Computed properties of CoAl6 (I4/mmm)

The starting structure is that of Al (Fm-3m), with 1/7 of the Al replaced by Co in one ordered arrangement.

Method
The geometry is from PBEsol (VASP, 450 eV cutoff) under symmetry constraints. Values from the machine-learned potential SevenNet-l3i5 follow a separate relaxation.

Computing times, on virtual CPUs of a shared server
Method | k-points | One run
PBEsol (VASP) | 14×14×14 | 2.9 min on 1 CPU
SevenNet-l3i5 | n/a | under 1 s on 1 CPU
One run is the wall time to compute the 7-atom cell from scratch, at fixed geometry with those k-points, plus any analysis of its bands, orbitals and charges, which differs between methods.

The density of states is a broadened average over interpolated bands, and can be 20% or more from the value at the Fermi level itself. The properties listed below are for a state with no moment on Co.

Structure
{"space_group": "I4/mmm (No. 139)", "abc_angstrom": [2.782, 2.782, 26.738], "angles": [90, 90, 90], "sites": [["Al", "4e", 0, 0, 0.3667], ["Al", "4e", 0, 0, 0.0547], ["Al", "4e", 0, 0, 0.2112], ["Co", "2b", 0, 0, 0.5]]}

Properties
Method | Formation energy (eV/atom) | Volume per atom (Å³) | Bulk modulus (GPa) | Density of states at E_F (states/eV per atom)
PBEsol | −0.177 | 14.78 | n/a | 0.43
SevenNet-l3i5 | −0.206 | 15.20 | 106 | n/a

It has no band gap in PBEsol, and the states at the Fermi level are mainly Co d and Al p.

Stability
At 0 K, SevenNet-l3i5 finds no imaginary vibration in a supercell of 28 atoms.